Relaxed structures from a DFT study of interstitial K in GeTe (R3m)

They can include metastable forms and reference structures, such as a clean host or a free molecule. Learned potentials proposed many of the starting structures, and made any amorphous part.

A periodic cell (Ge50KTe50, charge +1), relaxed in r2SCAN+rVV10:
101
Lattice="10.4285 -6.0209 -7.205 0 12.0418 -7.205 10.4285 6.0209 7.205" pbc="T T T"
Ge 10.452 6.031 -14.381
Ge 12.468 7.17 -10.858
Ge 10.394 3.611 -10.794
Ge 8.341 7.215 -10.829
Te 10.539 -1.132 -9.578
Te 8.327 2.37 -9.368
Te 12.513 2.435 -9.357
Te 6.243 6.006 -9.361
Te 4.172 9.649 -9.356
Te 8.352 9.631 -9.365
Te 12.513 9.59 -9.399
Te 16.675 9.607 -9.401
Te 10.429 5.989 -9.33
Te 14.638 6.004 -9.312
Ge 12.511 4.857 -7.259
Ge 6.241 8.45 -7.256
Ge 14.587 8.434 -7.262
Ge 12.467 11.924 -7.287
Ge 4.162 11.972 -7.251
Ge 10.381 1.26 -7.185
Ge 8.326 4.835 -7.233
Ge 16.649 4.842 -7.232
Ge 10.417 8.422 -7.237
Ge 16.648 12.025 -7.201
Ge 12.491 -2.471 -7.137
Ge 6.249 1.32 -7.056
Te 14.582 3.625 -5.784
Te 10.441 3.657 -5.763
Te 8.36 7.235 -5.75
Te 4.202 7.256 -5.797
Te 12.507 7.252 -5.785
Te 16.684 7.267 -5.789
Te 2.114 10.808 -5.762
Te 6.263 10.826 -5.785
Te 10.421 10.818 -5.771
Te 14.563 10.815 -5.761
Te 18.769 10.848 -5.751
Te 12.499 0.02 -5.744
Te 6.246 3.718 -5.704
Te 10.573 -3.721 -5.574
Te 8.356 0.19 -5.596
Ge 16.73 2.356 -3.873
Ge 14.562 6.065 -3.784
Ge 18.887 6.075 -3.846
Ge 14.56 -1.417 -3.733
Ge 10.406 -1.216 -3.654
Ge 12.436 2.344 -3.74
Ge 8.331 2.386 -3.685
Ge 2.17 6.112 -3.698
Ge 10.227 6.123 -3.678
Ge 14.607 13.244 -3.674
Ge 6.275 -1.181 -3.576
Ge 4.164 2.482 -3.564
Ge 6.204 6.084 -3.567
Ge 12.528 9.637 -3.603
Ge 16.675 9.615 -3.614
Ge 4.161 9.67 -3.59
Ge 8.314 9.665 -3.6
Ge 6.24 13.221 -3.592
Ge 10.404 13.223 -3.576
Te 16.728 4.818 -2.589
Te 18.764 1.101 -2.348
Te 10.412 1.197 -2.19
Te 14.602 1.206 -2.244
Te 12.493 4.816 -2.232
Te 14.605 8.404 -2.157
Te 10.399 8.457 -2.162
Te 10.409 15.646 -2.151
Te 2.064 1.248 -2.139
Te 6.261 1.238 -2.143
Te 4.161 4.906 -2.096
Te 8.309 4.889 -2.138
Te 6.253 8.48 -2.122
Te 12.488 12.013 -2.113
Te 8.35 12.056 -2.13
Ge 13.995 3.266 -0.578
K 18.896 3.6 -0.357
Ge 8.338 -0.032 -0.06
Ge 6.241 3.59 -0.056
Ge 10.285 3.614 -0.11
Ge 8.334 7.192 -0.082
Ge 10.46 10.888 -0.064
Ge 14.586 10.873 -0.056
Ge 12.546 14.461 -0.075
Ge 4.151 7.209 -0.042
Ge 12.452 7.275 -0.037
Ge 8.353 14.499 -0.048
Ge 15.981 4.51 0.247
Te 12.417 2.349 1.324
Te 8.324 2.368 1.401
Te 6.255 5.994 1.398
Te 10.397 5.997 1.41
Te 8.357 9.637 1.399
Te 12.508 9.671 1.423
Te 10.464 13.294 1.396
Te 4.2 2.396 1.47
Te 16.647 2.213 1.665
Te 14.441 6.272 1.68
Ge 8.344 4.738 3.477
Ge 10.426 8.433 3.464
Ge 12.505 4.876 3.608

A periodic cell (Ge50KTe50, charge -1), relaxed in r2SCAN+rVV10:
101
Lattice="10.4285 -6.0209 -7.205 0 12.0418 -7.205 10.4285 6.0209 7.205" pbc="T T T"
Ge 10.465 6.034 -14.362
Ge 10.379 3.586 -10.794
Ge 8.357 7.216 -10.825
Ge 12.465 7.219 -10.846
Te 10.533 -1.159 -9.56
Te 8.323 2.338 -9.366
Te 16.675 9.605 -9.368
Te 12.505 2.406 -9.349
Te 6.269 5.985 -9.334
Te 10.422 5.992 -9.326
Te 14.599 5.993 -9.295
Te 4.164 9.613 -9.32
Te 8.358 9.628 -9.345
Te 12.537 9.624 -9.349
Ge 12.508 4.818 -7.264
Ge 10.417 8.422 -7.257
Ge 14.592 8.439 -7.263
Ge 10.36 1.214 -7.16
Ge 4.23 4.812 -7.21
Ge 8.285 4.816 -7.206
Ge 2.129 8.431 -7.25
Ge 6.265 8.436 -7.243
Ge 4.175 11.994 -7.227
Ge 8.352 11.999 -7.248
Ge 16.629 12.059 -7.175
Ge 12.438 12.046 -7.122
Te 12.494 -0.026 -5.764
Te 10.417 3.627 -5.753
Te 14.575 3.588 -5.817
Te 4.208 7.24 -5.778
Te 8.348 7.229 -5.759
Te 12.495 7.244 -5.805
Te 16.691 7.246 -5.81
Te 6.272 10.819 -5.767
Te 6.255 3.634 -5.686
Te 2.114 10.811 -5.742
Te 10.405 10.801 -5.733
Te 14.566 10.817 -5.732
Te 18.756 10.854 -5.743
Te 10.549 -3.7 -5.596
Te 8.38 0.102 -5.516
Ge 16.77 2.306 -3.957
Ge 14.569 6.116 -3.862
Ge 12.531 2.395 -3.823
Ge 18.878 6.055 -3.842
Ge 14.601 -1.326 -3.71
Ge 8.374 2.363 -3.662
Ge 2.182 6.067 -3.696
Ge 10.303 6.09 -3.676
Ge 6.273 -1.22 -3.576
Ge 10.455 -1.202 -3.6
Ge 4.183 2.427 -3.573
Ge 6.272 5.942 -3.634
Ge 4.17 9.633 -3.57
Ge 8.299 9.644 -3.555
Ge 12.541 9.621 -3.583
Ge 16.688 9.605 -3.609
Ge 14.601 13.233 -3.625
Ge 6.238 13.193 -3.548
Ge 10.451 13.219 -3.548
Te 16.688 4.757 -2.669
Te 14.7 1.173 -2.377
Te 12.521 4.888 -2.361
Te 18.765 1.097 -2.35
Te 10.487 1.221 -2.179
Te 14.613 8.385 -2.16
Te 2.062 1.224 -2.115
Te 6.272 1.202 -2.139
Te 8.357 4.842 -2.121
Te 4.178 4.855 -2.117
Te 6.246 8.417 -2.12
Te 10.414 8.438 -2.136
Te 8.288 12.006 -2.051
Te 12.498 11.998 -2.081
Te 10.385 15.617 -2.098
Ge 13.692 3.098 -0.572
K 18.807 3.64 -0.376
Ge 6.259 3.548 -0.075
Ge 4.15 7.181 -0.065
Ge 8.354 7.16 -0.1
Ge 6.282 10.837 -0.108
Ge 10.473 10.868 -0.064
Ge 2.079 3.517 0.033
Ge 12.486 7.23 0.01
Ge 8.364 14.484 -0.034
Ge 10.391 3.51 0.053
Ge 15.75 4.389 0.09
Ge 16.642 6.918 0.203
Te 8.308 2.34 1.444
Te 4.199 2.367 1.449
Te 6.258 5.951 1.37
Te 10.403 5.975 1.439
Te 8.378 9.61 1.363
Te 12.529 9.647 1.432
Te 10.464 13.278 1.424
Te 16.619 2.288 1.662
Te 12.347 2.302 1.753
Te 14.403 6.164 1.751
Ge 8.345 4.712 3.509
Ge 10.456 8.401 3.482
Ge 12.486 4.8 3.668

A periodic cell (Ge50KTe50, atomic moments summing to 0.6 μB), relaxed in r2SCAN+rVV10:
101
Lattice="10.4285 -6.0209 -7.205 0 12.0418 -7.205 10.4285 6.0209 7.205" pbc="T T T"
Ge 12.478 7.189 -10.874
Ge 10.395 3.596 -10.809
Ge 8.348 7.209 -10.849
Te 10.546 -1.147 -9.591
Te 8.33 2.346 -9.377
Te 12.517 2.425 -9.367
Te 6.252 5.995 -9.371
Te 4.175 9.631 -9.375
Te 8.356 9.626 -9.378
Te 12.531 9.595 -9.395
Te 16.683 9.6 -9.401
Te 10.434 5.982 -9.346
Te 14.628 5.996 -9.325
Ge 12.513 4.844 -7.27
Ge 6.261 8.433 -7.269
Ge 10.418 8.417 -7.261
Ge 14.591 8.428 -7.271
Ge 12.472 11.949 -7.255
Ge 4.171 11.994 -7.255
Ge 10.399 1.252 -7.184
Ge 8.327 4.829 -7.247
Ge 0.03 12.048 -7.178
Ge 16.647 12.026 -7.203
Ge 6.277 1.249 -7.032
Te 12.512 -0.013 -5.769
Te 14.59 3.612 -5.807
Te 10.444 3.652 -5.768
Te 4.208 7.243 -5.811
Te 8.356 7.224 -5.771
Te 12.503 7.245 -5.803
Te 16.69 7.254 -5.806
Te 2.117 10.803 -5.767
Te 6.266 10.814 -5.792
Te 10.42 10.805 -5.777
Te 14.572 10.805 -5.764
Te 18.769 10.835 -5.76
Te 6.251 3.7 -5.708
Te 10.571 -3.721 -5.6
Te 8.391 0.177 -5.573
Ge 16.729 2.316 -3.896
Ge 18.878 6.046 -3.86
Ge 12.478 2.345 -3.767
Ge 14.555 6.054 -3.812
Ge 14.588 -1.351 -3.721
Ge 8.357 2.379 -3.684
Ge 2.18 6.1 -3.713
Ge 10.286 6.098 -3.669
Ge 14.61 13.244 -3.687
Ge 6.278 -1.196 -3.601
Ge 10.434 -1.216 -3.643
Ge 4.175 2.467 -3.575
Ge 6.232 6.052 -3.584
Ge 12.539 9.628 -3.607
Ge 16.686 9.603 -3.62
Ge 4.166 9.659 -3.602
Ge 8.32 9.654 -3.607
Ge 6.24 13.213 -3.604
Ge 10.423 13.223 -3.595
Te 16.706 4.778 -2.612
Te 18.768 1.098 -2.349
Te 14.626 1.153 -2.293
Te 12.489 4.816 -2.27
Te 6.271 1.224 -2.156
Te 10.445 1.2 -2.189
Te 10.412 8.447 -2.16
Te 14.61 8.389 -2.166
Te 10.412 15.627 -2.159
Te 2.068 1.227 -2.147
Te 4.168 4.894 -2.105
Te 8.329 4.88 -2.131
Te 6.255 8.462 -2.133
Te 8.341 12.041 -2.139
Te 12.494 12.009 -2.126
Ge 13.987 3.25 -0.565
K 18.884 3.629 -0.37
Ge 8.341 -0.044 -0.064
Ge 6.251 3.566 -0.075
Ge 10.321 3.583 -0.08
Ge 4.159 7.19 -0.062
Ge 8.338 7.17 -0.098
Ge 6.241 10.854 -0.059
Ge 10.461 10.879 -0.076
Ge 14.605 10.86 -0.064
Ge 8.362 14.488 -0.059
Ge 12.553 14.455 -0.078
Ge 2.078 3.53 0.025
Ge 12.463 7.262 -0.035
Ge 15.963 4.527 0.234
Te 12.42 2.343 1.417
Te 4.198 2.373 1.438
Te 8.321 2.352 1.401
Te 6.258 5.969 1.38
Te 10.402 5.986 1.405
Te 8.36 9.625 1.38
Te 12.514 9.664 1.41
Te 10.464 13.281 1.393
Te 16.66 2.222 1.647
Te 14.434 6.267 1.694
Ge 8.349 4.729 3.479
Ge 10.44 8.411 3.459
Ge 12.514 4.843 3.594

A periodic cell (Ge25KTe25, charge +1), relaxed in r2SCAN+rVV10:
51
Lattice="0 0 -10.8076 10.4285 6.0209 -3.6025 0 -12.0418 -3.6025" pbc="T T T"
Te 8.429 -7.156 -16.449
Ge 8.342 -4.852 -14.482
Ge 2.099 -8.528 -14.416
Ge 6.16 -1.287 -14.306
Te 6.351 -6.06 -12.882
Te 8.487 -2.401 -12.893
Te 6.352 1.242 -12.85
Te 2.153 -6.047 -12.824
Te 4.169 -2.457 -12.8
Te 0.316 -9.733 -12.693
Ge 8.487 0.013 -11.12
Ge 4.141 -7.328 -10.961
Ge 2.039 -3.703 -10.984
Ge 6.276 -3.664 -11.026
Ge 4.303 0.014 -11.047
Ge 0.089 -7.253 -10.93
Ge 6.271 3.597 -10.893
Te 6.436 -1.167 -9.707
Te 8.455 -4.939 -9.457
Te 2.222 -8.439 -9.282
Te 0.106 -4.809 -9.297
Te 4.31 -4.797 -9.29
Te 2.176 -1.254 -9.265
Te 8.469 2.339 -9.307
Te 4.339 2.411 -9.27
Ge 3.777 -2.698 -7.548
Ge 0.07 -2.324 -7.502
Ge 6.572 1.396 -7.502
Ge 0.04 -9.668 -7.363
Ge 2.121 -6.104 -7.397
K 8.538 -2.511 -7.438
Ge 6.188 -6.01 -7.27
Ge 10.316 -6.032 -7.326
Ge 2.117 1.087 -7.271
Ge 8.319 4.753 -7.329
Ge 4.151 -9.612 -7.184
Ge 10.416 1.172 -7.175
Ge 5.725 -1.224 -6.896
Te 0.166 -7.205 -5.816
Te 2.119 -10.816 -5.662
Te 2.13 -3.627 -5.708
Te 0.12 -0.027 -5.723
Te 6.339 3.612 -5.72
Te 4.279 -7.177 -5.646
Te 8.503 0.172 -5.545
Te 6.224 -3.669 -5.436
Te 4.07 0.007 -5.229
Ge 8.411 2.423 -3.753
Ge 4.182 -4.826 -3.715
Ge 2.038 -1.239 -3.69
Te 0.064 -2.441 -1.941

A periodic cell (Ge50KTe50, charge -1), relaxed in r2SCAN+rVV10:
101
Lattice="10.4285 -6.0209 -7.205 0 12.0418 -7.205 10.4285 6.0209 7.205" pbc="T T T"
Ge 12.455 7.188 -10.877
Ge 10.386 3.552 -10.806
Ge 8.338 7.177 -10.837
Te 10.515 -1.122 -9.553
Te 8.325 2.404 -9.357
Te 12.503 2.467 -9.358
Te 16.669 9.693 -9.374
Te 6.271 6.046 -9.31
Te 10.42 6.068 -9.342
Te 14.596 6.06 -9.313
Te 4.162 9.637 -9.287
Te 8.371 9.662 -9.335
Te 12.55 9.675 -9.338
Ge 12.486 4.793 -7.312
Ge 10.414 8.373 -7.276
Ge 14.61 8.367 -7.301
Ge 10.371 1.175 -7.178
Ge 8.288 4.719 -7.247
Ge 6.285 8.366 -7.238
Ge 4.199 11.935 -7.226
Ge 0.047 12.022 -7.16
Ge 8.36 11.964 -7.229
Ge 12.475 12.002 -7.153
Ge 16.65 12.037 -7.179
Te 12.499 0.058 -5.76
Te 10.412 3.691 -5.774
Te 14.56 3.699 -5.838
Te 4.196 7.281 -5.776
Te 8.366 7.267 -5.753
Te 12.503 7.309 -5.816
Te 16.712 7.313 -5.817
Te 6.278 10.867 -5.752
Te 18.756 10.92 -5.754
Te 6.253 3.646 -5.716
Te 2.104 10.864 -5.745
Te 10.427 10.86 -5.733
Te 14.591 10.872 -5.748
Te 10.541 -3.617 -5.594
Te 8.403 0.158 -5.524
Ge 16.775 2.335 -3.951
Ge 14.618 6.059 -4.001
Ge 18.902 5.963 -3.914
Ge 12.556 2.384 -3.85
Ge 14.599 -1.343 -3.695
Ge 2.177 6 -3.726
Ge 10.326 6.015 -3.691
Ge 6.274 -1.362 -3.576
Ge 10.473 -1.28 -3.627
Ge 8.383 2.333 -3.617
Ge 6.28 5.926 -3.647
Ge 4.169 9.597 -3.592
Ge 8.342 9.603 -3.575
Ge 12.557 9.573 -3.597
Ge 16.706 9.57 -3.617
Ge 6.258 13.165 -3.556
Ge 14.619 13.157 -3.614
Ge 4.196 2.391 -3.518
Ge 10.471 13.181 -3.543
Te 16.691 4.866 -2.664
Te 18.763 1.158 -2.39
Te 14.668 1.308 -2.36
Te 12.603 4.996 -2.391
Te 10.518 1.271 -2.202
Te 14.634 8.452 -2.17
Te 6.272 1.236 -2.12
Te 2.063 1.271 -2.102
Te 4.182 4.917 -2.121
Te 8.359 4.914 -2.128
Te 6.252 8.482 -2.145
Te 10.432 8.489 -2.142
Te 10.378 15.691 -2.09
Te 12.494 12.05 -2.048
Te 8.288 12.063 -2.021
Ge 13.553 3.151 -0.563
K 18.758 3.674 -0.377
Ge 6.276 3.484 -0.073
Ge 4.17 7.149 -0.067
Ge 8.362 7.105 -0.1
Ge 6.31 10.831 -0.137
Ge 10.495 10.823 -0.084
Ge 8.398 14.421 -0.086
Ge 12.566 14.372 -0.064
Ge 2.084 3.49 0.047
Ge 12.485 7.192 -0.018
Ge 14.666 10.75 -0.038
Ge 10.484 3.396 0.086
Ge 15.682 4.336 0.082
Ge 16.646 6.843 0.169
Te 6.255 6.003 1.36
Te 10.427 6.019 1.419
Te 8.379 9.686 1.376
Te 12.535 9.706 1.435
Te 10.457 13.328 1.43
Te 4.207 2.424 1.463
Te 8.322 2.379 1.463
Te 16.607 2.369 1.726
Te 14.389 6.182 1.728
Te 12.349 2.316 1.836
Ge 8.355 4.697 3.513
Ge 10.478 8.346 3.469
Ge 12.512 4.736 3.662

A periodic cell (Ge25KTe25, charge +1), relaxed in HSE06:
51
Lattice="0 0 -10.8076 10.4285 6.0209 -3.6025 0 -12.0418 -3.6025" pbc="T T T"
Te 8.451 -7.136 -16.472
Ge 4.245 -4.862 -14.46
Ge 8.4 -4.887 -14.427
Ge 2.164 -8.553 -14.327
Ge 6.288 -1.229 -14.329
Te 6.372 -6.073 -12.89
Te 4.238 -2.42 -12.882
Te 8.515 -2.411 -12.918
Te 6.418 1.259 -12.914
Te 2.15 -6.059 -12.826
Te 0.294 -9.749 -12.709
Ge 8.545 -0.012 -11.124
Ge 4.158 -7.394 -10.966
Ge 2.099 -3.721 -10.997
Ge 6.307 -3.604 -11.025
Ge 4.223 -0.064 -10.979
Ge 0.138 -7.25 -10.881
Ge 10.378 3.562 -10.865
Ge 6.303 3.564 -10.821
Te 6.438 -1.134 -9.757
Te 8.478 -4.952 -9.49
Te 2.193 -1.236 -9.36
Te 2.232 -8.476 -9.33
Te 6.357 -8.355 -9.272
Te 0.15 -4.798 -9.349
Te 4.342 -4.782 -9.335
Te 8.449 2.308 -9.347
Te 4.337 2.389 -9.268
Ge 3.68 -2.736 -7.678
K 8.57 -2.449 -7.458
Ge 2.177 -6.113 -7.406
Ge 0.083 -9.684 -7.33
Ge 10.297 -5.986 -7.314
Ge 2.102 1.079 -7.29
Ge 8.379 4.714 -7.316
Ge 6.246 -6.013 -7.157
Ge 6.366 1.289 -7.034
Ge 5.708 -1.53 -6.907
Te 0.206 -7.203 -5.904
Te 2.136 -3.666 -5.794
Te 4.275 -7.182 -5.658
Te 0.133 -0.065 -5.715
Te 8.525 0.215 -5.528
Te 6.251 -3.763 -5.394
Te 4.236 0.135 -5.403
Ge 2.122 -1.164 -3.661
Ge 8.437 2.433 -3.699
Ge 0.013 -4.804 -3.544
Ge 4.254 2.457 -3.549
Te 2.18 1.245 -2.117
Te 0.148 -2.402 -2.042

A periodic cell (Ge25KTe25, net moment 1 μB), relaxed in HSE06:
51
Lattice="0 0 -10.8076 10.4285 6.0209 -3.6025 0 -12.0418 -3.6025" pbc="T T T"
Te 8.455 -7.148 -16.459
Ge 8.401 -4.884 -14.461
Ge 6.338 -1.191 -14.387
Ge 2.188 -8.543 -14.332
Te 6.376 -6.086 -12.926
Te 4.235 -2.416 -12.908
Te 8.519 -2.405 -12.945
Te 6.402 1.262 -12.918
Te 2.15 -6.058 -12.848
Te 0.294 -9.734 -12.714
Ge 6.352 -3.636 -11.075
Ge 8.553 -0.007 -11.149
Ge 2.19 -3.674 -10.998
Ge 4.232 -0.011 -11.011
Ge 4.195 -7.323 -10.928
Ge 0.153 -7.22 -10.873
Ge 10.397 3.527 -10.81
Ge 6.316 3.558 -10.83
Te 6.44 -1.158 -9.818
Te 8.473 -4.938 -9.508
Te 4.372 -4.773 -9.383
Te 2.215 -1.21 -9.391
Te 2.238 -8.44 -9.318
Te 6.364 -8.363 -9.259
Te 0.184 -4.77 -9.349
Te 8.427 2.296 -9.348
Te 4.339 2.388 -9.284
Ge 3.557 -2.81 -7.592
K 8.549 -2.417 -7.465
Ge 2.174 -6.072 -7.359
Ge 0.083 -9.69 -7.347
Ge 10.372 -6.005 -7.252
Ge 2.119 1.099 -7.271
Ge 8.393 4.711 -7.299
Ge 4.245 -9.588 -7.153
Ge 6.266 -6.022 -7.149
Ge 5.614 -1.537 -7.021
Ge 6.356 1.209 -6.974
Te 0.191 -7.212 -5.921
Te 4.273 -7.181 -5.657
Te 0.123 -0.054 -5.726
Te 2.015 -3.719 -5.547
Te 6.245 -3.723 -5.441
Te 4.218 0.122 -5.391
Te 8.47 0.165 -5.447
Ge 4.239 -4.838 -3.664
Ge 2.122 -1.207 -3.655
Ge 8.456 2.409 -3.711
Ge 0.034 -4.815 -3.566
Te 0.118 -2.42 -2.052
Te 2.161 1.245 -2.128

A periodic cell (Ge25KTe25, charge -1), relaxed in HSE06:
51
Lattice="0 0 -10.8076 10.4285 6.0209 -3.6025 0 -12.0418 -3.6025" pbc="T T T"
Te 8.446 -7.147 -16.466
Ge 8.428 -4.863 -14.46
Ge 2.216 -8.52 -14.336
Te 8.497 -2.382 -12.953
Te 6.382 -6.052 -12.918
Te 4.206 -2.379 -12.855
Te 6.358 1.305 -12.905
Te 2.136 -6.021 -12.823
Te 0.293 -9.657 -12.715
Ge 8.571 0.045 -11.169
Ge 6.433 -3.677 -11.122
Ge 2.231 -3.608 -11.051
Ge 4.324 0.132 -11.081
Ge 4.256 -7.278 -10.883
Ge 0.168 -7.201 -10.879
Ge 6.369 3.554 -10.877
Te 6.478 -1.084 -9.776
Te 8.465 -4.91 -9.54
Te 4.409 -4.739 -9.482
Te 2.261 -1.047 -9.504
Te 0.182 -4.71 -9.356
Te 8.423 2.33 -9.361
Te 2.235 -8.36 -9.27
Te 4.352 2.434 -9.305
Ge 3.068 -2.981 -7.713
K 8.445 -2.44 -7.47
Ge 0.09 -9.657 -7.363
Ge 6.392 0.602 -7.353
Ge 6.306 -6.13 -7.307
Ge 2.156 -5.986 -7.291
Ge 10.421 -6.011 -7.265
Ge 0.052 -2.545 -7.193
Ge 2.12 1.161 -7.247
Ge 8.337 4.675 -7.234
Ge 4.243 -9.558 -7.127
Ge 5.088 -1.636 -7.03
Te 0.146 -7.171 -5.91
Te 0.102 -0.009 -5.753
Te 2.111 -10.734 -5.66
Te 4.282 -7.114 -5.69
Te 6.312 3.628 -5.634
Te 6.18 -3.566 -5.468
Te 8.338 0.066 -5.398
Te 1.922 -3.704 -5.233
Te 4.056 0.055 -5.247
Ge 8.469 2.419 -3.757
Ge 4.251 -4.768 -3.656
Ge 2.155 -1.184 -3.604
Ge 6.347 -1.184 -3.643
Ge 0.033 -4.829 -3.511
Te 0.004 -2.428 -1.965

A periodic cell (Ge25KTe25, charge +1), relaxed in DD-RSH-CAM:
51
Lattice="0 0 -10.8076 10.4285 6.0209 -3.6025 0 -12.0418 -3.6025" pbc="T T T"
Te 8.453 -7.139 -16.46
Ge 2.153 -8.554 -14.355
Ge 8.399 -4.887 -14.439
Ge 6.278 -1.232 -14.336
Te 6.369 -6.074 -12.872
Te 4.228 -2.425 -12.863
Te 8.517 -2.408 -12.903
Te 6.42 1.262 -12.896
Te 2.151 -6.061 -12.826
Te 0.289 -9.746 -12.695
Ge 8.551 -0.007 -11.136
Ge 4.161 -7.377 -10.977
Ge 2.104 -3.716 -11.011
Ge 6.308 -3.609 -11.034
Ge 4.22 -0.059 -10.991
Ge 0.141 -7.249 -10.897
Ge 10.385 3.559 -10.876
Ge 6.294 3.565 -10.84
Te 6.447 -1.129 -9.743
Te 8.469 -4.954 -9.482
Te 2.179 -1.232 -9.354
Te 2.235 -8.475 -9.31
Te 6.358 -8.362 -9.258
Te 0.153 -4.796 -9.329
Te 4.342 -4.795 -9.325
Te 8.449 2.307 -9.328
Te 4.332 2.384 -9.257
Ge 3.685 -2.73 -7.659
K 8.581 -2.458 -7.456
Ge 2.177 -6.104 -7.417
Ge 0.081 -9.68 -7.34
Ge 10.304 -5.989 -7.339
Ge 2.114 1.072 -7.297
Ge 8.378 4.711 -7.333
Ge 4.249 -9.58 -7.168
Ge 6.246 -6.013 -7.182
Ge 6.371 1.286 -7.078
Ge 5.726 -1.503 -6.928
Te 0.212 -7.201 -5.88
Te 2.139 -3.662 -5.75
Te 0.134 -0.063 -5.698
Te 4.28 -7.179 -5.643
Te 8.524 0.201 -5.52
Te 6.264 -3.745 -5.388
Te 4.223 0.123 -5.382
Ge 4.24 -4.861 -3.666
Ge 2.113 -1.175 -3.679
Ge 8.438 2.44 -3.712
Ge 0.004 -4.819 -3.576
Te 2.176 1.241 -2.101
Te 0.143 -2.412 -2.031

A periodic cell (Ge25KTe25, net moment 1 μB), relaxed in DD-RSH-CAM:
51
Lattice="0 0 -10.8076 10.4285 6.0209 -3.6025 0 -12.0418 -3.6025" pbc="T T T"
Te 8.455 -7.154 -16.447
Ge 8.399 -4.885 -14.473
Ge 2.179 -8.543 -14.357
Ge 6.337 -1.19 -14.4
Te 6.376 -6.088 -12.904
Te 4.231 -2.417 -12.889
Te 8.52 -2.407 -12.927
Te 6.401 1.263 -12.897
Te 2.151 -6.059 -12.842
Te 0.288 -9.732 -12.702
Ge 8.56 -0.002 -11.16
Ge 6.349 -3.638 -11.084
Ge 2.192 -3.67 -11.014
Ge 4.23 -0.008 -11.025
Ge 4.195 -7.314 -10.946
Ge 0.152 -7.222 -10.89
Ge 10.403 3.526 -10.827
Ge 6.308 3.557 -10.847
Te 6.447 -1.153 -9.805
Te 8.466 -4.94 -9.493
Te 4.374 -4.777 -9.364
Te 2.207 -1.206 -9.377
Te 2.24 -8.438 -9.299
Te 0.184 -4.77 -9.33
Te 8.428 2.294 -9.33
Te 4.335 2.384 -9.268
Ge 3.562 -2.803 -7.576
K 8.561 -2.423 -7.461
Ge 0.081 -9.686 -7.356
Ge 2.176 -6.063 -7.379
Ge 10.367 -6.009 -7.284
Ge 2.13 1.091 -7.281
Ge 8.393 4.709 -7.316
Ge 4.241 -9.584 -7.169
Ge 6.263 -6.023 -7.173
Ge 5.629 -1.513 -7.049
Ge 6.362 1.209 -7.016
Te 0.199 -7.208 -5.897
Te 0.125 -0.054 -5.709
Te 4.276 -7.179 -5.641
Te 6.364 3.673 -5.642
Te 2.021 -3.713 -5.51
Te 6.258 -3.709 -5.438
Te 4.207 0.11 -5.375
Te 8.466 0.149 -5.434
Ge 4.237 -4.837 -3.674
Ge 2.112 -1.213 -3.669
Ge 8.451 2.416 -3.724
Ge 0.027 -4.831 -3.599
Te 2.158 1.245 -2.108
Te 0.114 -2.432 -2.035

A periodic cell (Ge25KTe25, charge -1), relaxed in DD-RSH-CAM:
51
Lattice="0 0 -10.8076 10.4285 6.0209 -3.6025 0 -12.0418 -3.6025" pbc="T T T"
Te 8.45 -7.149 -16.442
Ge 8.426 -4.858 -14.476
Ge 2.21 -8.517 -14.353
Te 6.386 -6.066 -12.895
Te 8.493 -2.382 -12.936
Te 6.364 1.295 -12.893
Te 2.139 -6.024 -12.812
Te 4.215 -2.376 -12.835
Te 0.287 -9.663 -12.702
Ge 8.577 0.046 -11.172
Ge 6.428 -3.68 -11.128
Ge 2.229 -3.603 -11.054
Ge 4.314 0.136 -11.093
Ge 4.253 -7.278 -10.915
Ge 0.164 -7.21 -10.895
Ge 6.371 3.553 -10.893
Te 6.468 -1.085 -9.774
Te 8.457 -4.93 -9.53
Te 4.41 -4.754 -9.459
Te 2.246 -1.031 -9.495
Te 0.178 -4.715 -9.343
Te 8.434 2.326 -9.34
Te 4.346 2.426 -9.289
Te 2.236 -8.362 -9.247
Ge 3.049 -2.982 -7.696
K 8.448 -2.434 -7.47
Ge 0.082 -9.648 -7.369
Ge 6.414 0.652 -7.391
Ge 6.313 -6.13 -7.316
Ge 2.16 -5.979 -7.32
Ge 10.408 -6.006 -7.308
Ge 2.135 1.157 -7.253
Ge 8.342 4.663 -7.255
Ge 0.062 -2.544 -7.217
Ge 4.241 -9.551 -7.145
Ge 5.093 -1.612 -7.073
Te 0.168 -7.153 -5.891
Te 4.282 -7.107 -5.671
Te 0.108 -0.012 -5.734
Te 2.102 -10.739 -5.641
Te 6.31 3.609 -5.633
Te 6.19 -3.572 -5.468
Te 8.35 0.068 -5.383
Te 1.929 -3.708 -5.208
Te 4.062 0.057 -5.239
Ge 8.458 2.433 -3.76
Ge 4.254 -4.771 -3.659
Ge 6.338 -1.19 -3.651
Ge 2.143 -1.189 -3.609
Ge 0.014 -4.849 -3.526
Te 0.009 -2.43 -1.952
